Relaxed structures: ScBrI2

In ScBrI2, a fraction x of the Br atoms was replaced by Cl. Every composition used one cell of 12 atoms with 3 of these sites, and the atoms and the lattice relaxed.

ScBrI2 (Cm), relaxed in r2SCAN+D3(BJ) (our DFT code):
{"group": "Cm", "cell": {"a": 13.962, "b": 4.406, "c": 6.159, "beta": 115.36}, "sites": [["Br", "2a", 0.1597, 0, 0.9483], ["I", "2a", 0.3286, 0.5, 0.6139], ["I", "2a", 0.4978, 0, 0.3033], ["Sc", "2a", 0.0027, 0, 0.0214]]}

ScBrI2 (Cm), relaxed in vdW-DF3-opt2 (Quantum ESPRESSO):
{"group": "Cm", "cell": {"a": 13.811, "b": 4.372, "c": 6.098, "beta": 115.42}, "sites": [["Br", "2a", 0.1617, 0, 0.9465], ["I", "2a", 0.327, 0.5, 0.6105], ["I", "2a", 0.4969, 0, 0.3075], ["Sc", "2a", 0.0032, 0, 0.0223]]}

ScBrI2 (Cm), relaxed in HSE06+D3(BJ) (our DFT code):
{"group": "Cm", "cell": {"a": 13.65, "b": 4.326, "c": 5.999, "beta": 115.47}, "sites": [["Br", "2a", 0.1633, 0, 0.9463], ["I", "2a", 0.3253, 0.5, 0.607], ["I", "2a", 0.4966, 0, 0.3119], ["Sc", "2a", 0.0036, 0, 0.0217]]}

ScBrI2 (Cm), relaxed in LDA (SIESTA):
{"group": "Cm", "cell": {"a": 13.326, "b": 4.211, "c": 5.895, "beta": 116.16}, "sites": [["Br", "2a", 0.1661, 0, 0.3896], ["I", "2a", 0.3228, 0.5, 0.0454], ["I", "2a", 0.4941, 0, 0.6694], ["Sc", "2a", 0.0058, 0, 0.9862]]}

Sc3Br2ClI6 (Cm), relaxed in rVV10 (our DFT code):
{"group": "Cm", "cell": {"a": 13.672, "b": 13.154, "c": 6.036, "beta": 115.36}, "sites": [["Br", "4b", 0.1643, 0.3326, 0.9457], ["Cl", "2a", 0.1593, 0, 0.9456], ["I", "2a", 0.3269, 0.5, 0.6086], ["I", "2a", 0.4954, 0, 0.3133], ["I", "4b", 0.3236, 0.1663, 0.6045], ["I", "4b", 0.4969, 0.3347, 0.3119], ["Sc", "2a", 0.009, 0, 0.0222], ["Sc", "4b", 0.003, 0.3333, 0.0234]]}

Sc3Br2ClI6 (Cm), relaxed in vdW-DF3-opt2 (Quantum ESPRESSO):
{"group": "Cm", "cell": {"a": 13.732, "b": 13.118, "c": 6.076, "beta": 115.33}, "sites": [["Br", "4b", 0.162, 0.3326, 0.9463], ["Cl", "2a", 0.157, 0, 0.9466], ["I", "2a", 0.3292, 0.5, 0.6126], ["I", "2a", 0.496, 0, 0.3084], ["I", "4b", 0.326, 0.1663, 0.6097], ["I", "4b", 0.4974, 0.3346, 0.3068], ["Sc", "2a", 0.0082, 0, 0.0215], ["Sc", "4b", 0.0027, 0.3333, 0.023]]}

Sc3Br2ClI6 (Cm), relaxed in HSE06+D3(BJ) (our DFT code):
{"group": "Cm", "cell": {"a": 13.578, "b": 12.988, "c": 5.978, "beta": 115.41}, "sites": [["Br", "4b", 0.1633, 0.3323, 0.9464], ["Cl", "2a", 0.1591, 0, 0.9459], ["I", "2a", 0.3275, 0.5, 0.6099], ["I", "2a", 0.4957, 0, 0.3129], ["I", "4b", 0.3242, 0.1662, 0.6059], ["I", "4b", 0.497, 0.3348, 0.3107], ["Sc", "2a", 0.0093, 0, 0.0207], ["Sc", "4b", 0.0029, 0.3333, 0.0227]]}

Sc3Br2ClI6 (Cm), relaxed in LDA (SIESTA):
{"group": "Cm", "cell": {"a": 13.239, "b": 12.635, "c": 5.868, "beta": 116.18}, "sites": [["Br", "4b", 0.3342, 0.1685, 0.6112], ["Cl", "2a", 0.337, 0.5, 0.614], ["I", "2a", 0.0066, 0.5, 0.3335], ["I", "2a", 0.1741, 0, 0.9552], ["I", "4b", 0.0066, 0.1649, 0.3301], ["I", "4b", 0.1789, 0.3337, 0.9548], ["Sc", "2a", 0.4861, 0.5, 0.9994], ["Sc", "4b", 0.4953, 0.1668, 0.0168]]}

Sc3BrCl2I6 (Cm), relaxed in rVV10 (our DFT code):
{"group": "Cm", "cell": {"a": 13.585, "b": 13.166, "c": 6.009, "beta": 115.27}, "sites": [["Br", "2a", 0.4979, 0, 0.9458], ["Cl", "4b", 0.493, 0.334, 0.9451], ["I", "2a", 0.1559, 0, 0.6036], ["I", "2a", 0.3305, 0.5, 0.3105], ["I", "4b", 0.1591, 0.3329, 0.6075], ["I", "4b", 0.3292, 0.1681, 0.3127], ["Sc", "2a", 0.3357, 0, 0.0246], ["Sc", "4b", 0.3419, 0.3333, 0.0228]]}

Sc3BrCl2I6 (Cm), relaxed in vdW-DF3-opt2 (Quantum ESPRESSO):
{"group": "Cm", "cell": {"a": 13.645, "b": 13.127, "c": 6.051, "beta": 115.2}, "sites": [["Br", "2a", 0.4955, 0, 0.9461], ["Cl", "4b", 0.4906, 0.334, 0.946], ["I", "2a", 0.1582, 0, 0.6092], ["I", "2a", 0.3312, 0.5, 0.3057], ["I", "4b", 0.1614, 0.333, 0.6119], ["I", "4b", 0.3298, 0.168, 0.3078], ["Sc", "2a", 0.3354, 0, 0.0241], ["Sc", "4b", 0.3411, 0.3333, 0.0221]]}

Sc3BrCl2I6 (Cm), relaxed in HSE06+D3(BJ) (our DFT code):
{"group": "Cm", "cell": {"a": 13.503, "b": 13.005, "c": 5.952, "beta": 115.31}, "sites": [["Br", "2a", 0.4965, 0, 0.9465], ["Cl", "4b", 0.4924, 0.3343, 0.9457], ["I", "2a", 0.1565, 0, 0.6049], ["I", "2a", 0.3306, 0.5, 0.3092], ["I", "4b", 0.1597, 0.333, 0.6089], ["I", "4b", 0.3295, 0.1682, 0.3119], ["Sc", "2a", 0.3355, 0, 0.0239], ["Sc", "4b", 0.342, 0.3333, 0.0216]]}

ScClI2 (Cm), relaxed in r2SCAN+D3(BJ) (our DFT code):
{"group": "Cm", "cell": {"a": 13.736, "b": 4.413, "c": 6.084, "beta": 115.03}, "sites": [["Cl", "2a", 0.155, 0, 0.9478], ["I", "2a", 0.3288, 0.5, 0.6137], ["I", "2a", 0.4986, 0, 0.3036], ["Sc", "2a", 0.0063, 0, 0.0218]]}

ScClI2 (Cm), relaxed in rVV10 (our DFT code):
{"group": "Cm", "cell": {"a": 13.491, "b": 4.394, "c": 5.979, "beta": 115.13}, "sites": [["Cl", "2a", 0.16, 0, 0.945], ["I", "2a", 0.3247, 0.5, 0.6066], ["I", "2a", 0.4961, 0, 0.3115], ["Sc", "2a", 0.008, 0, 0.0238]]}

ScClI2 (Cm), relaxed in vdW-DF3-opt2 (Quantum ESPRESSO):
{"group": "Cm", "cell": {"a": 13.549, "b": 4.381, "c": 6.021, "beta": 115.04}, "sites": [["Cl", "2a", 0.1576, 0, 0.9455], ["I", "2a", 0.327, 0.5, 0.6114], ["I", "2a", 0.4969, 0, 0.3069], ["Sc", "2a", 0.0073, 0, 0.0231]]}

ScClI2 (Cm), relaxed in HSE06+D3(BJ) (our DFT code):
{"group": "Cm", "cell": {"a": 13.423, "b": 4.344, "c": 5.921, "beta": 115.19}, "sites": [["Cl", "2a", 0.1591, 0, 0.9456], ["I", "2a", 0.3253, 0.5, 0.608], ["I", "2a", 0.4965, 0, 0.3106], ["Sc", "2a", 0.008, 0, 0.0227]]}
